Relaxed structures from a DFT study of interstitial P in Dy2O3 (Ia-3)

They can include metastable forms and reference structures, such as a clean host or a free molecule. Learned potentials proposed many of the starting structures, and made any amorphous part.

A periodic cell (Dy32O48P, charge -3), relaxed in r2SCAN:
81
Lattice="0 0 -10.5989 0 10.5989 0 10.5989 0 0" pbc="T T T"
Dy 7.993 2.307 -10.597
Dy 2.65 2.931 -10.595
Dy 7.993 7.547 -10.577
Dy 2.7 8.284 -10.578
Dy 5.365 10.535 -10.534
O 9.428 9.096 -10.079
O 6.762 3.838 -9.588
O 1.493 6.659 -9.602
O 3.824 1.321 -9.542
O 9.098 5.817 -9.426
O 1.056 3.777 -9.264
O 9.601 1.49 -9.237
O 4.281 9.111 -9.168
O 6.731 1.018 -9.11
O 3.889 4.131 -9.087
O 5.815 6.467 -9.091
O 1.461 9.588 -9.137
Dy 10.58 7.989 -8.351
Dy 5.32 2.597 -8.284
Dy 2.306 5.298 -7.993
Dy 7.548 5.317 -7.994
P 7.951 7.945 -7.947
Dy 2.992 10.597 -7.904
Dy 8.351 10.575 -7.905
Dy 10.577 2.699 -7.615
Dy 5.319 7.907 -7.545
O 1.41 1.167 -6.811
O 9.167 4.278 -6.786
O 3.837 6.307 -6.76
O 10.085 9.431 -6.808
O 6.296 3.807 -6.661
O 1.02 6.785 -6.728
O 4.244 1.52 -6.634
O 6.798 10.074 -6.472
O 1.474 3.976 -6.355
O 9.134 1.459 -6.31
O 3.806 9.237 -6.295
O 6.465 6.805 -5.813
Dy 10.532 5.363 -5.364
Dy 0.025 0.108 -5.264
Dy 2.649 2.365 -5.303
Dy 7.904 2.992 -5.3
Dy 5.189 5.262 -5.272
Dy 2.599 7.613 -5.319
Dy 7.904 8.348 -5.318
Dy 5.262 0.025 -5.189
O 9.109 6.728 -4.278
O 3.74 3.921 -4.172
O 1.518 9.262 -4.245
O 6.811 1.408 -4.135
O 9.541 3.822 -3.977
O 1.123 1.558 -3.922
O 4.132 6.809 -3.888
O 6.634 4.243 -3.779
O 1.321 6.352 -3.823
O 6.309 9.136 -3.837
O 9.236 9.6 -3.808
O 3.922 1.126 -3.739
Dy -0.001 7.992 -2.993
Dy 5.305 2.648 -2.932
Dy 8.282 5.318 -2.698
Dy 2.366 10.593 -2.651
Dy 2.933 5.303 -2.647
Dy 7.614 10.578 -2.6
Dy 10.593 2.648 -2.366
Dy 5.299 7.904 -2.306
O 1.376 4.171 -1.559
O 9.263 1.054 -1.519
O 6.661 6.297 -1.49
O 9.588 6.762 -1.46
O 3.978 9.544 -1.474
O 4.175 3.739 -1.377
O 1.165 9.086 -1.41
O 6.357 1.476 -1.322
O 9.087 3.889 -1.164
O 1.559 1.376 -1.127
O 3.779 6.634 -1.053
O 6.788 9.168 -1.018
Dy 0.036 5.272 -0.109
Dy 0.11 0.035 -0.026
Dy 5.273 5.189 -0.036

A periodic cell (Dy32O48P, charge -1), relaxed in r2SCAN:
81
Lattice="0 0 -10.5989 0 10.5989 0 10.5989 0 0" pbc="T T T"
Dy 7.931 2.305 -10.56
Dy 2.688 3.011 -10.56
Dy 10.595 5.358 -10.559
Dy 0.024 10.558 -10.559
O 1.481 6.713 -9.584
O 9.141 9.201 -9.585
O 3.822 1.379 -9.541
O 6.799 3.938 -9.538
O 9.582 1.502 -9.255
O 1.036 3.816 -9.256
O 6.349 6.806 -9.233
O 4.271 9.109 -9.233
O 6.654 1.052 -9.121
O 3.965 4.264 -9.121
O 9.222 6.377 -9.083
O 1.401 9.54 -9.084
Dy 5.309 2.658 -8.285
Dy 0.011 7.96 -8.27
Dy 2.371 5.358 -8.008
Dy 8.247 10.556 -8.009
Dy 3.006 0.006 -7.938
Dy 7.615 5.313 -7.937
Dy 0.008 2.659 -7.588
Dy 5.31 7.958 -7.61
O 1.371 1.041 -6.851
O 9.247 4.279 -6.842
O 3.958 6.368 -6.809
O 6.66 9.547 -6.809
O 4.281 1.5 -6.677
O 6.338 3.817 -6.678
O 1.084 6.819 -6.69
O 9.536 9.095 -6.69
O 8.943 1.32 -6.533
O 1.673 4.001 -6.529
O 6.803 6.68 -6.339
O 3.815 9.236 -6.341
Dy 5.312 0.012 -5.292
Dy 10.524 0.06 -5.334
Dy 2.667 2.369 -5.345
Dy 7.945 2.95 -5.346
Dy 0.098 5.26 -5.336
Dy 5.306 5.305 -5.293
Dy 2.658 7.617 -5.302
Dy 7.962 8.3 -5.303
P 0.006 2.663 -4.358
O 6.801 1.38 -4.253
O 3.817 3.937 -4.252
O 9.134 6.74 -4.266
O 1.482 9.173 -4.269
O 1.299 1.254 -4.037
O 9.329 4.053 -4.025
O 4.26 6.804 -3.921
O 6.359 9.113 -3.921
O 3.995 1.033 -3.787
O 6.628 4.282 -3.793
O 1.39 6.339 -3.813
O 9.229 9.578 -3.814
Dy 5.309 2.658 -2.993
Dy 0.01 7.959 -3.024
Dy 7.641 0.031 -2.655
Dy 2.978 5.286 -2.655
Dy 8.267 5.373 -2.672
Dy 2.353 10.543 -2.671
Dy 5.311 7.958 -2.318
Dy 0.008 2.658 -1.898
O 6.662 6.378 -1.493
O 3.959 9.535 -1.494
O 9.208 0.995 -1.391
O 6.351 1.511 -1.367
O 4.268 3.806 -1.367
O 1.409 4.321 -1.393
O 9.546 6.823 -1.371
O 1.073 9.092 -1.371
O 1.566 1.334 -0.997
O 9.056 3.979 -0.997
O 3.811 6.668 -1.042
O 6.81 9.247 -1.042
Dy 5.298 0.009 -0.018
Dy 5.321 5.306 -0.017
Dy 7.953 7.623 -0.004
Dy 2.667 8.292 -0.006

A periodic cell (Dy32O48P, charge +1), relaxed in r2SCAN:
81
Lattice="0 0 -10.5989 0 10.5989 0 10.5989 0 0" pbc="T T T"
Dy 2.638 2.978 -10.592
Dy 5.256 5.313 -10.591
O 3.892 1.395 -9.6
O 6.759 3.948 -9.573
O 9.139 9.192 -9.554
O 1.44 6.786 -9.501
O 9.447 1.641 -9.336
O 1.029 3.869 -9.253
O 6.334 6.783 -9.218
O 4.307 9.059 -9.248
O 1.51 9.921 -9.169
O 6.677 1.033 -9.108
O 3.901 4.258 -9.098
O 9.194 6.289 -9.087
Dy 5.331 2.675 -8.317
Dy 10.454 7.8 -8.193
Dy 2.285 5.308 -7.944
Dy 7.556 5.283 -7.941
Dy 3.395 10.582 -7.934
Dy 8.326 10.591 -7.936
P 0.75 10.446 -7.757
Dy 10.477 2.77 -7.706
Dy 5.323 7.907 -7.578
O 1.549 1.26 -7.325
O 9.182 4.299 -6.776
O 3.892 6.34 -6.787
O 6.646 9.56 -6.79
O 6.328 3.801 -6.669
O 4.322 1.52 -6.641
O 1.006 6.739 -6.642
O 9.354 8.922 -6.58
O 1.455 3.896 -6.364
O 9.149 1.376 -6.325
O 6.746 6.63 -6.328
O 3.889 9.199 -6.281
Dy 2.664 2.332 -5.312
Dy 7.931 2.985 -5.292
Dy 5.252 5.279 -5.296
Dy 10.588 5.27 -5.262
Dy 2.613 7.63 -5.31
Dy 7.851 8.197 -5.229
Dy 10.46 10.461 -5.166
Dy 5.342 10.594 -5.248
O 3.748 3.907 -4.267
O 6.805 1.374 -4.235
O 9.089 6.638 -4.212
O 1.451 9.207 -4.2
O 1.018 1.462 -4.037
O 9.515 3.791 -3.925
O 4.228 6.789 -3.926
O 6.305 9.111 -3.881
O 3.902 1.056 -3.807
O 6.63 4.246 -3.803
O 1.36 6.336 -3.788
O 9.191 9.493 -3.739
Dy 5.268 2.648 -2.987
Dy 10.59 7.899 -2.937
Dy 2.297 0.005 -2.65
Dy 2.974 5.298 -2.65
Dy 8.244 5.289 -2.643
Dy 7.577 10.594 -2.636
Dy 10.596 2.67 -2.348
Dy 5.267 7.939 -2.306
O 9.203 1.078 -1.564
O 1.363 4.261 -1.503
O 6.629 6.341 -1.489
O 3.91 9.555 -1.5
O 6.312 1.481 -1.402
O 4.235 3.809 -1.37
O 9.514 6.788 -1.353
O 1.017 9.112 -1.323
O 1.463 1.388 -1.082
O 9.114 3.944 -1.067
O 3.746 6.687 -1.03
O 6.8 9.212 -1.044
Dy 10.489 0.069 -0.073
Dy 7.89 2.369 -0.052
Dy 5.339 0.002 -0.033
Dy 0 5.315 -0.032
Dy 7.92 7.598 -0.001
Dy 2.659 8.3 -0.022

A periodic cell (Dy32O48P, charge +3), relaxed in r2SCAN:
81
Lattice="0 0 -10.5989 0 10.5989 0 10.5989 0 0" pbc="T T T"
Dy 5.372 0 -10.574
Dy 5.289 5.296 -10.596
Dy 7.861 7.506 -10.564
Dy 2.717 3.076 -10.484
P 0.973 0.97 -9.633
O 3.954 1.412 -9.591
O 6.81 3.948 -9.572
O 1.48 6.85 -9.508
O 9.009 9.127 -9.496
O 9.986 1.195 -9.447
O 1.158 9.982 -9.407
O 1.016 3.953 -9.194
O 6.291 6.77 -9.201
O 4.185 9.156 -9.2
O 6.852 1.097 -9.124
O 3.921 4.269 -9.078
O 9.236 6.34 -9.071
Dy 5.377 2.676 -8.295
Dy 10.525 7.904 -8.247
Dy 3.079 0.124 -7.886
Dy 7.614 5.301 -7.918
Dy 2.31 5.375 -7.927
Dy 8.305 10.551 -7.888
Dy 5.288 7.96 -7.599
Dy 0.123 2.718 -7.529
O 9.26 4.25 -6.799
O 3.934 6.37 -6.778
O 6.694 9.569 -6.805
O 4.271 1.528 -6.682
O 6.369 3.827 -6.671
O 1.034 6.813 -6.657
O 1.413 1.015 -6.649
O 9.579 9.117 -6.606
O 9.158 1.406 -6.42
O 3.807 9.258 -6.354
O 1.528 3.92 -6.334
O 6.8 6.696 -6.339
Dy 5.298 0.009 -5.315
Dy 7.96 3.006 -5.32
Dy 0.01 5.289 -5.308
Dy 5.313 5.313 -5.292
Dy 2.688 7.612 -5.3
Dy 7.941 8.274 -5.281
Dy 10.597 0.029 -5.235
Dy 2.68 2.311 -5.226
O 6.773 1.404 -4.312
O 9.113 6.655 -4.274
O 1.533 9.236 -4.264
O 3.828 3.935 -4.234
O 6.334 9.111 -3.951
O 9.568 3.799 -3.91
O 4.267 6.8 -3.907
O 3.949 1.031 -3.791
O 1.099 1.479 -3.754
O 6.697 4.266 -3.805
O 1.404 6.291 -3.833
O 9.251 9.564 -3.675
Dy 0.041 7.86 -3.097
Dy 5.302 2.686 -2.992
Dy 7.507 0.039 -2.745
Dy 8.274 5.326 -2.666
Dy 2.36 10.523 -2.698
Dy 3.005 5.288 -2.645
Dy 10.552 2.716 -2.3
Dy 5.324 7.941 -2.332
O 9.129 1.107 -1.592
O 1.405 4.185 -1.45
O 6.654 6.333 -1.493
O 1.109 9.01 -1.477
O 4.002 9.579 -1.484
O 6.343 1.534 -1.369
O 9.563 6.928 -1.355
O 4.25 3.806 -1.346
O 9.118 4 -1.027
O 3.802 6.694 -1.035
O 6.93 9.249 -1.041
O 1.197 1.156 -0.62
Dy 9.993 9.989 -0.612
Dy 7.906 2.359 -0.077
Dy 2.716 8.304 -0.056
Dy 0.029 5.37 -0.007

A periodic cell (Dy32O48P, charge +5), relaxed in r2SCAN:
81
Lattice="0 0 -10.5989 0 10.5989 0 10.5989 0 0" pbc="T T T"
O 3.882 1.377 -9.58
O 6.736 3.94 -9.585
O 1.454 6.736 -9.54
O 9.098 9.185 -9.488
O 6.785 1.118 -9.169
O 0.955 3.815 -9.242
O 6.299 6.784 -9.218
O 4.275 9.097 -9.238
O 3.862 4.242 -9.107
O 9.166 6.234 -9.145
O 1.333 9.738 -8.887
O 10.229 0.962 -8.843
Dy 10.523 7.66 -8.35
Dy 5.29 2.72 -8.315
P 0.455 0.001 -7.95
Dy 3.349 0 -7.951
Dy 2.309 5.302 -7.952
Dy 8.107 -0.001 -7.949
Dy 7.52 5.298 -7.95
Dy 5.289 7.876 -7.585
Dy 10.518 2.94 -7.55
O 10.233 9.638 -7.058
O 1.334 0.866 -7.019
O 9.165 4.367 -6.754
O 3.862 6.355 -6.791
O 4.273 1.503 -6.661
O 6.298 3.813 -6.682
O 0.955 6.784 -6.656
O 6.785 9.479 -6.73
O 9.097 1.413 -6.411
O 1.456 3.863 -6.363
O 6.738 6.658 -6.317
O 3.884 9.224 -6.321
Dy 2.719 2.364 -5.251
Dy 7.886 3.022 -5.29
Dy 5.244 5.298 -5.294
Dy 2.619 7.644 -5.293
Dy 5.304 0.019 -5.232
Dy 10.577 5.303 -5.217
Dy 7.761 8.184 -5.137
Dy 10.472 0.153 -4.999
O 6.799 1.371 -4.251
O 3.756 3.929 -4.257
O 1.414 9.306 -4.263
O 9.086 6.671 -4.242
O 1.076 1.572 -3.942
O 9.519 3.78 -3.921
O 4.212 6.804 -3.932
O 6.29 9.086 -3.889
O 3.926 1.055 -3.81
O 6.628 4.269 -3.807
O 1.358 6.369 -3.8
O 9.151 9.535 -3.835
Dy 5.263 2.691 -2.997
Dy 10.588 7.905 -3.001
Dy 2.351 0 -2.652
Dy 7.537 0.001 -2.65
Dy 2.958 5.301 -2.65
Dy 8.243 5.3 -2.65
Dy 10.587 2.695 -2.296
Dy 5.264 7.908 -2.305
O 9.151 1.063 -1.468
O 1.358 4.23 -1.504
O 6.628 6.33 -1.493
O 3.926 9.545 -1.49
O 6.291 1.516 -1.412
O 4.213 3.797 -1.369
O 9.519 6.819 -1.379
O 1.079 9.028 -1.359
O 9.083 3.929 -1.057
O 1.414 1.293 -1.039
O 3.756 6.674 -1.044
O 6.797 9.229 -1.05
Dy 10.471 10.446 -0.304
Dy 7.764 2.412 -0.161
Dy 10.578 5.294 -0.086
Dy 5.304 10.582 -0.069
Dy 2.618 2.956 -0.01
Dy 5.242 5.303 -0.006
Dy 7.885 7.579 -0.013
Dy 2.719 8.236 -0.046

A periodic cell (Dy32O48P, charge -2, atomic moments summing to 0.8 μB), relaxed in r2SCAN:
81
Lattice="0 0 -10.5989 0 10.5989 0 10.5989 0 0" pbc="T T T"
Dy 2.641 2.958 -10.588
Dy 2.695 8.279 -10.583
Dy 5.341 10.555 -10.549
O 9.34 9.199 -9.986
O 6.802 3.864 -9.562
O 1.498 6.664 -9.592
O 3.815 1.335 -9.547
O 9.158 6.11 -9.279
O 9.606 1.502 -9.241
O 1.031 3.797 -9.244
O 4.277 9.111 -9.183
O 6.725 1.021 -9.108
O 3.899 4.158 -9.094
O 5.892 6.508 -9.148
O 1.447 9.58 -9.134
Dy 5.315 2.607 -8.294
Dy 10.594 7.984 -8.333
Dy 2.307 5.302 -7.982
Dy 8.385 10.575 -7.968
Dy 7.513 5.319 -7.929
P 7.951 7.946 -7.947
Dy 2.992 10.593 -7.915
Dy 10.582 2.689 -7.603
Dy 5.306 7.912 -7.564
O 1.4 1.139 -6.803
O 9.172 4.275 -6.789
O 3.853 6.316 -6.764
O 10.009 9.391 -6.752
O 4.268 1.5 -6.652
O 6.292 3.795 -6.657
O 1.022 6.784 -6.714
O 6.739 9.785 -6.619
O 9.095 1.433 -6.335
O 1.483 3.962 -6.35
O 3.801 9.232 -6.306
O 6.555 6.699 -5.91
Dy 0.011 0.102 -5.252
Dy 2.658 2.34 -5.309
Dy 7.91 2.999 -5.297
Dy 5.188 5.256 -5.267
Dy 10.555 5.341 -5.348
Dy 2.604 7.617 -5.315
Dy 7.937 8.295 -5.273
Dy 5.299 0.002 -5.248
O 9.12 6.699 -4.254
O 6.809 1.376 -4.197
O 3.737 3.9 -4.173
O 1.507 9.259 -4.24
O 9.54 3.814 -3.958
O 1.12 1.566 -3.915
O 4.156 6.802 -3.9
O 6.338 9.111 -3.873
O 3.94 1.066 -3.785
O 6.633 4.225 -3.766
O 1.332 6.349 -3.819
O 9.233 9.575 -3.795
Dy 5.29 2.628 -2.952
Dy 0.012 7.979 -2.982
Dy 8.28 5.307 -2.683
Dy 2.36 10.597 -2.657
Dy 2.939 5.299 -2.641
Dy 7.617 10.589 -2.615
Dy 0.008 2.669 -2.346
Dy 5.286 7.916 -2.316
O 9.264 1.072 -1.532
O 1.359 4.231 -1.513
O 6.664 6.321 -1.504
O 3.966 9.547 -1.48
O 4.178 3.731 -1.383
O 9.558 6.785 -1.425
O 1.142 9.094 -1.398
O 6.357 1.483 -1.34
O 1.562 1.397 -1.125
O 9.088 3.921 -1.101
O 3.791 6.636 -1.058
O 6.777 9.196 -1.043
Dy 0.11 0.041 -0.032
Dy 7.986 2.298 -0.001
Dy 5.288 5.195 -0.047
Dy 0 5.295 -0.05
Dy 7.959 7.601 -0.023

A periodic cell (Dy32O48P, atomic moments summing to 0.8 μB), relaxed in r2SCAN:
81
Lattice="0 0 -10.5989 0 10.5989 0 10.5989 0 0" pbc="T T T"
Dy 7.929 2.303 -10.569
Dy 2.692 3.014 -10.567
Dy 0.006 5.358 -10.568
Dy 0.015 10.557 -10.568
O 1.482 6.718 -9.584
O 9.138 9.198 -9.584
O 3.813 1.38 -9.54
O 6.807 3.936 -9.542
O 9.582 1.501 -9.269
O 1.038 3.816 -9.268
O 6.356 6.8 -9.229
O 4.264 9.116 -9.228
O 6.654 1.051 -9.128
O 3.967 4.265 -9.126
O 9.228 6.362 -9.083
O 1.392 9.554 -9.083
Dy 5.31 2.658 -8.292
Dy 0.01 7.958 -8.28
Dy 2.381 5.362 -8.015
Dy 8.238 10.554 -8.016
Dy 2.997 0.01 -7.935
Dy 7.622 5.307 -7.936
Dy 0.01 2.659 -7.618
Dy 5.31 7.958 -7.616
O 1.364 1.053 -6.787
O 9.255 4.265 -6.788
O 3.957 6.378 -6.801
O 6.663 9.539 -6.801
O 4.28 1.506 -6.674
O 6.338 3.811 -6.675
O 1.081 6.825 -6.682
O 9.539 9.091 -6.682
O 8.933 1.32 -6.547
O 1.684 3.997 -6.546
O 6.805 6.673 -6.344
O 3.815 9.242 -6.343
Dy 7.91 2.939 -5.351
Dy 5.312 0.002 -5.297
Dy 10.505 0.014 -5.344
Dy 2.707 2.379 -5.349
Dy 0.113 5.306 -5.346
Dy 5.307 5.315 -5.298
Dy 2.667 7.632 -5.303
Dy 7.952 8.284 -5.304
P 0.009 2.661 -4.458
O 9.136 6.686 -4.274
O 1.481 9.229 -4.275
O 6.798 1.371 -4.25
O 3.82 3.946 -4.249
O 1.199 1.386 -3.906
O 9.419 3.929 -3.907
O 4.264 6.81 -3.922
O 6.356 9.105 -3.922
O 3.958 1.046 -3.806
O 6.661 4.271 -3.809
O 1.396 6.354 -3.811
O 9.223 9.56 -3.81
Dy 5.31 2.659 -2.995
Dy 0.01 7.957 -3.016
Dy 8.269 5.36 -2.651
Dy 2.349 10.553 -2.651
Dy 7.624 0.012 -2.646
Dy 2.994 5.305 -2.645
Dy 5.309 7.958 -2.309
Dy 0.011 2.656 -1.945
O 6.671 6.366 -1.499
O 3.948 9.549 -1.498
O 9.217 1.011 -1.427
O 6.348 1.506 -1.375
O 4.272 3.812 -1.375
O 1.403 4.303 -1.427
O 9.546 6.819 -1.38
O 1.073 9.095 -1.38
O 1.539 1.354 -1
O 9.083 3.961 -1.002
O 3.818 6.676 -1.034
O 6.802 9.239 -1.036
Dy 5.295 0.011 -0.011
Dy 5.325 5.305 -0.011
Dy 7.953 7.617 -0.001
Dy 2.666 8.298 -0.001

A periodic cell (Dy32O48P, charge +2, atomic moments summing to 0.6 μB), relaxed in r2SCAN:
81
Lattice="0 0 -10.5989 0 10.5989 0 10.5989 0 0" pbc="T T T"
O 3.905 1.411 -9.618
O 6.78 3.938 -9.573
O 1.436 6.792 -9.493
O 9.172 9.194 -9.521
O 9.533 1.554 -9.304
O 1.032 3.874 -9.255
O 4.292 9.08 -9.261
O 6.326 6.79 -9.22
O 6.683 1.034 -9.106
O 3.906 4.265 -9.104
O 9.184 6.27 -9.099
O 1.463 9.902 -9.061
Dy 5.339 2.699 -8.322
Dy 10.425 7.755 -8.185
Dy 3.434 0.032 -7.977
Dy 2.295 5.314 -7.947
Dy 7.543 5.295 -7.941
Dy 8.275 10.572 -7.93
P 0.676 10.499 -7.785
Dy 10.473 2.837 -7.694
Dy 5.301 7.905 -7.585
O 1.512 1.182 -7.29
O 9.176 4.318 -6.775
O 3.891 6.341 -6.78
O 6.617 9.56 -6.792
O 6.331 3.804 -6.67
O 4.3 1.538 -6.65
O 1.018 6.751 -6.633
O 9.354 8.926 -6.565
O 9.179 1.369 -6.359
O 1.448 3.884 -6.373
O 6.734 6.642 -6.333
O 3.824 9.223 -6.316
Dy 2.671 2.349 -5.287
Dy 7.928 2.987 -5.293
Dy 5.259 5.282 -5.294
Dy 10.588 5.279 -5.251
Dy 2.627 7.616 -5.29
Dy 7.841 8.189 -5.224
Dy 5.315 10.592 -5.247
Dy 10.418 10.481 -5.116
O 6.8 1.369 -4.258
O 3.755 3.912 -4.261
O 9.088 6.636 -4.21
O 1.437 9.216 -4.231
O 1.02 1.468 -4.029
O 9.52 3.786 -3.928
O 4.238 6.789 -3.92
O 6.294 9.12 -3.886
O 3.906 1.064 -3.801
O 6.642 4.243 -3.809
O 1.363 6.334 -3.785
O 9.175 9.491 -3.71
Dy 5.281 2.657 -2.983
Dy 10.588 7.888 -2.945
Dy 2.31 10.597 -2.663
Dy 7.561 0.003 -2.645
Dy 2.982 5.298 -2.649
Dy 8.251 5.28 -2.637
Dy 0.004 2.677 -2.346
Dy 5.28 7.936 -2.308
O 9.202 1.074 -1.57
O 1.369 4.258 -1.507
O 6.644 6.344 -1.486
O 3.92 9.552 -1.507
O 6.34 1.505 -1.392
O 4.239 3.81 -1.374
O 9.517 6.792 -1.352
O 1.039 9.091 -1.326
O 1.467 1.367 -1.08
O 9.123 3.931 -1.055
O 3.76 6.681 -1.029
O 6.813 9.221 -1.04
Dy 10.479 0.032 -0.161
Dy 5.346 0.011 -0.061
Dy 7.925 2.346 -0.029
Dy 2.639 2.986 -0.006
Dy 0.004 5.318 -0.043
Dy 5.273 5.303 -0.001
Dy 7.92 7.598 -0.001
Dy 2.678 8.271 -0.035

A periodic cell (Dy32O48P, charge +4, atomic moments summing to 0.7 μB), relaxed in r2SCAN:
81
Lattice="0 0 -10.5989 0 10.5989 0 10.5989 0 0" pbc="T T T"
Dy 5.293 5.307 -10.591
Dy 5.363 10.597 -10.577
Dy 2.748 3.096 -10.521
Dy 7.844 7.49 -10.524
P 0.881 0.876 -9.729
O 3.879 1.397 -9.573
O 6.798 3.947 -9.565
O 1.478 6.83 -9.504
O 9.046 9.134 -9.485
O 9.999 1.219 -9.407
O 1.202 9.995 -9.385
O 1.033 3.88 -9.208
O 6.283 6.763 -9.178
O 4.196 9.143 -9.208
O 6.831 1.101 -9.126
O 3.927 4.271 -9.088
O 9.231 6.32 -9.062
Dy 5.363 2.682 -8.283
Dy 10.514 7.874 -8.231
Dy 3.097 0.084 -7.858
Dy 7.596 5.294 -7.907
Dy 2.322 5.363 -7.923
Dy 8.286 10.54 -7.88
Dy 5.292 7.952 -7.589
Dy 0.085 2.747 -7.509
O 9.248 4.267 -6.782
O 3.937 6.358 -6.781
O 6.698 9.56 -6.797
O 1.399 1.031 -6.726
O 4.272 1.516 -6.678
O 6.358 3.823 -6.668
O 1.04 6.799 -6.657
O 9.572 9.109 -6.583
O 9.144 1.397 -6.411
O 1.518 3.926 -6.334
O 6.813 6.7 -6.32
O 3.823 9.247 -6.337
Dy 5.308 0.013 -5.31
Dy 7.953 3.016 -5.314
Dy 0.015 5.293 -5.298
Dy 5.317 5.316 -5.288
Dy 2.698 7.597 -5.31
Dy 7.942 8.269 -5.263
Dy -0.001 0.028 -5.242
Dy 2.682 2.321 -5.242
O 6.766 1.426 -4.32
O 9.127 6.667 -4.255
O 1.543 9.232 -4.283
O 3.823 3.936 -4.247
O 9.561 3.807 -3.907
O 4.285 6.813 -3.904
O 6.351 9.126 -3.936
O 3.948 1.039 -3.805
O 1.101 1.479 -3.776
O 6.701 4.285 -3.793
O 1.427 6.284 -3.84
O 9.295 9.594 -3.57
Dy 0.081 7.845 -3.113
Dy 5.296 2.697 -3.009
Dy 7.492 0.08 -2.759
Dy 3.016 5.291 -2.653
Dy 8.27 5.341 -2.663
Dy 2.373 10.515 -2.728
Dy 10.541 2.723 -2.319
Dy 5.34 7.942 -2.335
O 9.135 1.118 -1.557
O 1.397 4.194 -1.463
O 6.668 6.35 -1.479
O 1.118 9.046 -1.469
O 4.02 9.572 -1.495
O 6.321 1.543 -1.373
O 4.268 3.822 -1.358
O 9.594 7.034 -1.311
O 9.11 4.02 -1.032
O 3.807 6.697 -1.044
O 7.035 9.294 -1.009
Dy 9.806 9.806 -0.797
O 1.224 1.198 -0.61
Dy 7.875 2.374 -0.09
Dy 2.724 8.286 -0.063
Dy 0.029 5.363 -0.007

A periodic cell (Dy32O48P, charge -1), relaxed in r2SCAN:
81
Lattice="0 0 -10.5989 0 10.5989 0 10.5989 0 0" pbc="T T T"
Dy 2.664 3.012 -10.576
Dy 8.018 7.586 -10.587
Dy 5.237 10.503 -10.555
Dy 0.014 10.595 -10.581
Dy 7.753 1.986 -10.503
Dy 0.162 5.514 -10.548
O 3.761 1.347 -9.514
O 1.586 6.74 -9.472
O 9.123 9.247 -9.517
O 6.713 3.742 -9.364
O 6.411 6.701 -9.254
O 9.553 1.422 -9.167
O 1.078 3.876 -9.214
O 4.234 9.033 -9.187
O 3.955 4.248 -9.116
O 1.404 9.591 -9.108
O 6.576 0.9 -8.982
O 9.348 6.483 -8.964
Dy 5.245 2.629 -8.222
Dy 0.06 8.019 -8.199
Dy 7.695 5.231 -8.016
Dy 2.379 5.304 -7.93
Dy 3.001 10.581 -7.903
Dy 8.323 10.576 -7.886
Dy 0.024 2.656 -7.64
Dy 5.366 7.907 -7.628
O 1.393 1.055 -6.768
O 9.289 4.24 -6.776
O 3.969 6.371 -6.803
O 6.697 9.527 -6.76
O 6.366 3.776 -6.652
O 4.24 1.468 -6.598
O 1.113 6.811 -6.632
O 9.597 9.149 -6.616
O 6.861 6.647 -6.376
O 9.141 1.388 -6.321
O 1.56 3.928 -6.337
O 3.87 9.217 -6.326
Dy 5.325 0.007 -5.26
Dy 0.021 0.059 -5.255
Dy 7.986 3.012 -5.297
Dy 0.066 5.301 -5.292
Dy 5.329 5.291 -5.344
Dy 2.711 7.628 -5.279
Dy 7.972 8.296 -5.31
Dy 2.692 2.322 -5.238
O 9.206 6.737 -4.338
O 1.573 9.292 -4.259
O 6.856 1.381 -4.227
O 3.868 3.928 -4.237
O 1.056 1.551 -3.874
O 9.57 3.851 -3.884
O 6.708 4.33 -3.946
O 4.29 6.791 -3.928
O 6.372 9.09 -3.913
O 3.986 1.073 -3.754
O 1.431 6.357 -3.794
O 9.254 9.576 -3.795
Dy 0.069 7.999 -3.023
Dy 5.455 2.709 -2.914
Dy 8.219 5.46 -2.802
Dy 2.347 0.054 -2.616
Dy 3.033 5.293 -2.638
Dy 7.601 10.55 -2.627
Dy 10.594 2.683 -2.258
Dy 5.289 7.958 -2.298
O 6.702 6.499 -1.569
O 9.19 1.052 -1.467
O 1.374 4.287 -1.474
O 3.914 9.541 -1.475
O 6.201 1.271 -1.378
O 4.232 3.766 -1.379
O 9.669 6.987 -1.382
O 1.097 9.143 -1.375
O 7.216 3.819 -1.314
O 1.48 1.404 -1.021
O 3.845 6.635 -1.035
O 6.812 9.213 -0.975
P 8.697 4.238 -0.574
Dy 5.526 5.128 -0.116
Dy 2.686 8.283 -0.005
